AgAuCoO2 (C2/c)

The starting structure is that of Ag2PbO2 (C2/c), with Pb replaced by Co, and the Ag on one of its sites replaced by Au.

VASP relaxed the atoms and the lattice in PBE+U, with PBE PAW potentials (O, Co, Ag, Au), a 520 eV cutoff, Gaussian smearing of 0.05 eV, U = 3.32 eV on Co d and 5×4×2 k-points along the computed cell's own vectors. r2SCAN was run once at that geometry, with no U, from the same starting spins. The spins are collinear and spin–orbit coupling is left out, so no moment has an orbital part. An atom's moment is the part within a sphere round it, so the atoms' moments needn't add up to the cell's. In a test, such moments on V to Ni lay typically 0.2 to 0.4 μB from measured ordered moments. In a test, a search of spin orders like the one below ended with antiparallel spins for three in four known antiferromagnets, and with parallel ones for seven in eight ferromagnets.

Computing times, on virtual CPUs of a shared server
Method | k-points | Work | Runs | Total CPU time
PBE+U (VASP) | 5×4×2 | 1 cell of 20 atoms, relaxed | 8 | 4.7 h
r2SCAN (VASP) | 5×4×2 | 1 cell of 20 atoms, fixed geometry | 1 | 83 min
A total includes any relaxation, mostly from another method's geometry, and further runs for band edges, spin states, other properties or references, whose cells and meshes can differ.

The atoms moved far, or the cell changed much in shape, as it relaxed. So its bonds may not be those of the starting structure. The PBE+U formation energy is against the pure elements, each relaxed by the same method but with no U on Co. It includes the fitted corrections of Wang et al. (2021) that the Materials Project uses: −0.687 eV for each O and −1.638 eV for each Co. In a test on known compounds, such values lay typically 0.05 eV per atom from measured enthalpies, and over 0.18 in one case of ten. It doesn't show whether the crystal is stable against other compounds.

Net spin moment of the 20-atom cell: PBE+U gives 0.00 μB, r2SCAN gives 0.00 μB
Formation energy: PBE+U gives −0.616 eV/atom
Volume: PBE+U gives 17.20 Å³ per atom

In PBE+U the state given has antiparallel spins that cancel, and a gap at the computed k-points. Its spins started with sizes of 4 μB on Co. The cell was doubled to hold this order. The crystal was first relaxed from a start with parallel spins, and two other patterns of signs were then tried at that geometry. The lower lay 3 meV per atom of Co below the first state, so it was relaxed in its turn and is the one given. The first had parallel spins, with a net moment of 12.00 μB for this cell. So small a difference leaves the true order open. The relaxation kept the symmetry of the atoms and their starting spins. Any distortions of under 0.02 Å were then averaged out.

The crystal is monoclinic (C2/c). Its 20-atom cell in POSCAR format:
AgAuCoO2
1.0
-4.0364 0 4.1878
0.2684 -4.8412 4.1231
4.8417 4.8412 8.1815
O Co Ag Au
8 4 4 4
Direct
0.6071 0.293 0.4455
0.8929 0.207 0.0545
0.4692 0.9782 0.1308
0.0308 0.5218 0.3692
0.1071 0.793 0.9455
0.3929 0.707 0.5545
0.9692 0.4782 0.6308
0.5308 0.0218 0.8692
0.237 0.5389 0.487
0.263 0.9611 0.013
0.737 0.0389 0.987
0.763 0.4611 0.513
0.75 0.75 0.25
0 0.5 0
0.25 0.25 0.75
0.5 0 0.5
0.25 0.25 0.25
0.75 0.25 0.25
0.75 0.75 0.75
0.25 0.75 0.75

Spin moments in μB, in the same order of atoms:
PBE+U: 0.08 −0.08 −0.08 0.08 −0.08 0.08 0.08 −0.08 2.66 −2.66 −2.66 2.66 0.00 −0.02 0.00 0.02 0.00 0.00 0.00 0.00
r2SCAN: 0.12 −0.12 −0.12 0.12 −0.12 0.12 0.12 −0.12 2.61 −2.61 −2.61 2.61 0.00 −0.02 0.00 0.02 0.00 0.00 0.00 0.00